Orthorhombic Lu2FeB2C2 from first principles

The starting structure is that of Lu2FeC4 (Ibam), with the C on one of its sites replaced by B.

Method
VASP relaxed the atoms and the lattice in PBE, with PBE PAW potentials (B, C, Fe_pv, Lu_3), a 520 eV cutoff, Gaussian smearing of 0.1 eV and 6×6×6 k-points along the computed cell's own vectors. The spins are collinear and spin–orbit coupling is left out, so no moment has an orbital part. An atom's moment is the part within a sphere round it, so the atoms' moments needn't add up to the cell's. In a test, such moments on V to Ni lay typically 0.2 to 0.4 μB from measured ordered moments. In a test, a search of spin orders like the one below ended with antiparallel spins for three in four known antiferromagnets, and with parallel ones for seven in eight ferromagnets.

Computing times, on virtual CPUs of a shared Intel Xeon server
Method | k-points | Work | Runs | Total CPU time
PBE (VASP) | 6×6×6 | 1 cell of 14 atoms, relaxed | 10 | 6.8 h
A total includes any relaxation, mostly from another method's geometry, and further runs for band edges, spin states, other properties or references, whose cells and meshes can differ.

A machine-learned potential finds that the relaxed structure, once disturbed, distorts and gains about 6 meV per atom or more. The PBE formation energy is against the pure elements, each relaxed by the same method, and has no fitted corrections. In a test on known compounds, such values lay typically 0.05 eV per atom from measured enthalpies, and over 0.18 in one case of ten. It doesn't show whether the crystal is stable against other compounds.

Structure
The crystal is orthorhombic (Ibam). Its 14-atom cell in JSON:
{"lattice_angstrom": [[-3.824, 4.8223, 2.5218], [3.824, -4.8223, 2.5218], [3.824, 4.8223, -2.5218]], "species": ["B", "B", "B", "B", "C", "C", "C", "C", "Fe", "Fe", "Lu", "Lu", "Lu", "Lu"], "fractional": [[0.6305, 0.1554, 0.7859], [0.3695, 0.8446, 0.2141], [0.1305, 0.3446, 0.4751], [0.8695, 0.6554, 0.5249], [0.5809, 0.3339, 0.9147], [0.4191, 0.6661, 0.0853], [0.0809, 0.1661, 0.247], [0.9191, 0.8339, 0.753], [0.75, 0.75, 0.0], [0.25, 0.25, 0.0], [0.8579, 0.3332, 0.191], [0.1421, 0.6668, 0.809], [0.3579, 0.1668, 0.5247], [0.6421, 0.8332, 0.4753]]}

Spin moments in μB, in the same order of atoms:
PBE: 0.00 0.00 0.00 0.00 0.00 0.00 0.00 0.00 1.31 −1.31 0.00 0.00 0.00 0.00

Results
Property | Method and value
Net spin moment of the 14-atom cell | PBE gives 0.00 μB
Formation energy | PBE gives −0.081 eV/atom
Volume | PBE gives 13.29 Å³ per atom

In PBE the state given has antiparallel spins that cancel, and no gap or one of under 0.1 eV. Its spins started with sizes of 3 μB on Fe. The crystal was first relaxed from a start with parallel spins, and two other patterns of signs were then tried at that geometry. The lower lay 6 meV per atom of Fe below the first state, so it was relaxed in its turn and is the one given. The first had no atom with a moment of 0.1 μB or more, with a net moment of 0.14 μB for this cell. So small a difference leaves the true order open. The relaxation kept the symmetry of the atoms and their starting spins. Any distortions of under 0.02 Å were then averaged out.